Relaxed structures: Co2B

In Co2B, one Co atom in 16 was replaced by Ag or Sb. All runs used one cell of 24 atoms, in which the atoms and the lattice relaxed.

Ag substituting for Co in Co2B (I4/mcm), 1 in 16, spin-polarized, relaxed in r2SCAN:
{"group": "Imm2", "cell": {"a": 7.076, "b": 8.585, "c": 7.013}, "sites": [["Ag", "2b", 0, 0.5, 0.1615], ["B", "8e", 0.2368, 0.1373, 0.7535], ["B", "8e", 0.25, 0.3768, 0.7518], ["Co", "2a", 0, 0, 0.1654], ["Co", "2a", 0, 0, 0.8299], ["Co", "2b", 0, 0.5, 0.8104], ["Co", "4c", 0.1617, 0, 0.4985], ["Co", "4c", 0.175, 0.5, 0.4971], ["Co", "4d", 0, 0.2424, 0.3365], ["Co", "4d", 0, 0.2525, 0.6666], ["Co", "8e", 0.1698, 0.2496, 0.0035]]}

Ag substituting for Co in Co2B (I4/mcm), 1 in 16, spin-polarized, relaxed in PBEsol:
{"group": "Imm2", "cell": {"a": 7.034, "b": 8.466, "c": 6.983}, "sites": [["Ag", "2b", 0, 0.5, 0.1627], ["B", "8e", 0.2386, 0.1423, 0.7545], ["B", "8e", 0.2492, 0.3714, 0.751], ["Co", "2a", 0, 0, 0.1658], ["Co", "2a", 0, 0, 0.8288], ["Co", "2b", 0, 0.5, 0.8109], ["Co", "4c", 0.1632, 0, 0.498], ["Co", "4c", 0.1752, 0.5, 0.4986], ["Co", "4d", 0, 0.2422, 0.339], ["Co", "4d", 0, 0.2515, 0.6643], ["Co", "8e", 0.1664, 0.2498, 0.0025]]}

Ag substituting for Co in Co2B (I4/mcm), 1 in 16, spin-polarized, relaxed in r2SCAN+rVV10:
{"group": "Imm2", "cell": {"a": 7.062, "b": 8.552, "c": 7.001}, "sites": [["Ag", "2b", 0, 0.5, 0.1613], ["B", "8e", 0.237, 0.1367, 0.7536], ["B", "8e", 0.2498, 0.3769, 0.7517], ["Co", "2a", 0, 0, 0.1653], ["Co", "2a", 0, 0, 0.8302], ["Co", "2b", 0, 0.5, 0.8112], ["Co", "4c", 0.1615, 0, 0.4987], ["Co", "4c", 0.1747, 0.5, 0.4972], ["Co", "4d", 0, 0.2425, 0.3367], ["Co", "4d", 0, 0.2525, 0.6663], ["Co", "8e", 0.1693, 0.2497, 0.0033]]}

Sb substituting for Co in Co2B (I4/mcm), 1 in 16, spin-polarized, relaxed in r2SCAN:
{"group": "Imm2", "cell": {"a": 7.202, "b": 8.532, "c": 6.996}, "sites": [["B", "8e", 0.2287, 0.1498, 0.7575], ["B", "8e", 0.2487, 0.1239, 0.2497], ["Co", "2a", 0, 0, 0.1665], ["Co", "2a", 0, 0, 0.8268], ["Co", "2b", 0, 0.5, 0.8196], ["Co", "4c", 0.162, 0, 0.4979], ["Co", "4c", 0.1767, 0.5, 0.4936], ["Co", "4d", 0, 0.2479, 0.332], ["Co", "4d", 0, 0.2554, 0.6667], ["Co", "8e", 0.1648, 0.2525, 0.0045], ["Sb", "2b", 0, 0.5, 0.1604]]}

Sb substituting for Co in Co2B (I4/mcm), 1 in 16, spin-polarized, relaxed in PBEsol:
{"group": "Imm2", "cell": {"a": 7.127, "b": 8.454, "c": 6.987}, "sites": [["B", "8e", 0.2274, 0.1507, 0.7575], ["B", "8e", 0.2496, 0.126, 0.2504], ["Co", "2a", 0, 0, 0.1689], ["Co", "2a", 0, 0, 0.8289], ["Co", "2b", 0, 0.5, 0.8184], ["Co", "4c", 0.1635, 0, 0.501], ["Co", "4c", 0.1747, 0.5, 0.4935], ["Co", "4d", 0, 0.2512, 0.3333], ["Co", "4d", 0, 0.2544, 0.6605], ["Co", "8e", 0.1669, 0.2506, 0.0047], ["Sb", "2b", 0, 0.5, 0.157]]}

Sb substituting for Co in Co2B (I4/mcm), 1 in 16, spin-polarized, relaxed in r2SCAN+rVV10:
{"group": "Imm2", "cell": {"a": 7.185, "b": 8.504, "c": 6.984}, "sites": [["B", "8e", 0.2288, 0.1494, 0.7573], ["B", "8e", 0.2487, 0.1239, 0.2497], ["Co", "2a", 0, 0, 0.1663], ["Co", "2a", 0, 0, 0.8274], ["Co", "2b", 0, 0.5, 0.8196], ["Co", "4c", 0.1619, 0, 0.4983], ["Co", "4c", 0.176, 0.5, 0.4936], ["Co", "4d", 0, 0.248, 0.3324], ["Co", "4d", 0, 0.2554, 0.6662], ["Co", "8e", 0.1645, 0.2524, 0.0044], ["Sb", "2b", 0, 0.5, 0.16]]}

Sb substituting for Co in Co2B (I4/mcm), 1 in 16, spin-polarized, relaxed in HSE06:
{"group": "Imm2", "cell": {"a": 7.32, "b": 8.489, "c": 7.113}, "sites": [["B", "8e", 0.2364, 0.1587, 0.7556], ["B", "8e", 0.2489, 0.3837, 0.7484], ["Co", "2a", 0, 0, 0.1736], ["Co", "2a", 0, 0, 0.823], ["Co", "2b", 0, 0.5, 0.825], ["Co", "4c", 0.1651, 0, 0.505], ["Co", "4c", 0.1703, 0.5, 0.4901], ["Co", "4d", 0, 0.249, 0.3291], ["Co", "4d", 0, 0.2556, 0.6699], ["Co", "8e", 0.164, 0.25, 0.0042], ["Sb", "2b", 0, 0.5, 0.1577]]}
